Relaxed structures: Sn2Ge3Te5

Shear strain was applied to Sn2Ge3Te5 between [100] and [010]. The strain is the decrease of the right angle between them, in hundredths of a radian. Indices refer to the conventional cell of the ordered crystal (C2/m). On the cubic axes of the simpler crystal in which Ge and Sn aren't told apart, [010] is of the type <110> and [100] is of the type <332>. Only the atoms relaxed in the strained cells.

Sn2Ge3Te5 (C2/m), +1.2% shear strain between [100] and [010], relaxed in PBE (GPAW):
{"group": "P-1", "cell": {"a": 4.348, "b": 7.537, "c": 9.728, "alpha": 75.06, "beta": 77.23, "gamma": 73.92}, "sites": [["Ge", "1g", 0, 0.5, 0.5], ["Ge", "2i", 0.3986, 0.2974, 0.9028], ["Sn", "2i", 0.2019, 0.8964, 0.6995], ["Te", "1a", 0, 0, 0], ["Te", "2i", 0.1926, 0.4198, 0.1949], ["Te", "2i", 0.4122, 0.7825, 0.3944]]}

Sn2Ge3Te5 (C2/m), +2.4% shear strain between [100] and [010], relaxed in PBE (GPAW):
{"group": "P-1", "cell": {"a": 4.349, "b": 7.512, "c": 9.723, "alpha": 75.2, "beta": 77.37, "gamma": 74.56}, "sites": [["Ge", "1g", 0, 0.5, 0.5], ["Ge", "2i", 0.3971, 0.2975, 0.9028], ["Sn", "2i", 0.2017, 0.8965, 0.6996], ["Te", "1a", 0, 0, 0], ["Te", "2i", 0.1926, 0.4199, 0.1948], ["Te", "2i", 0.413, 0.7824, 0.3944]]}

Sn2Ge3Te5 (C2/m), +3.6% shear strain between [100] and [010], relaxed in PBE (GPAW):
{"group": "P-1", "cell": {"a": 4.349, "b": 7.488, "c": 9.717, "alpha": 75.33, "beta": 77.5, "gamma": 75.19}, "sites": [["Ge", "1g", 0, 0.5, 0.5], ["Ge", "2i", 0.3955, 0.2978, 0.9027], ["Sn", "2i", 0.2014, 0.8965, 0.6996], ["Te", "1a", 0, 0, 0], ["Te", "2i", 0.1925, 0.4199, 0.1948], ["Te", "2i", 0.4138, 0.7823, 0.3945]]}
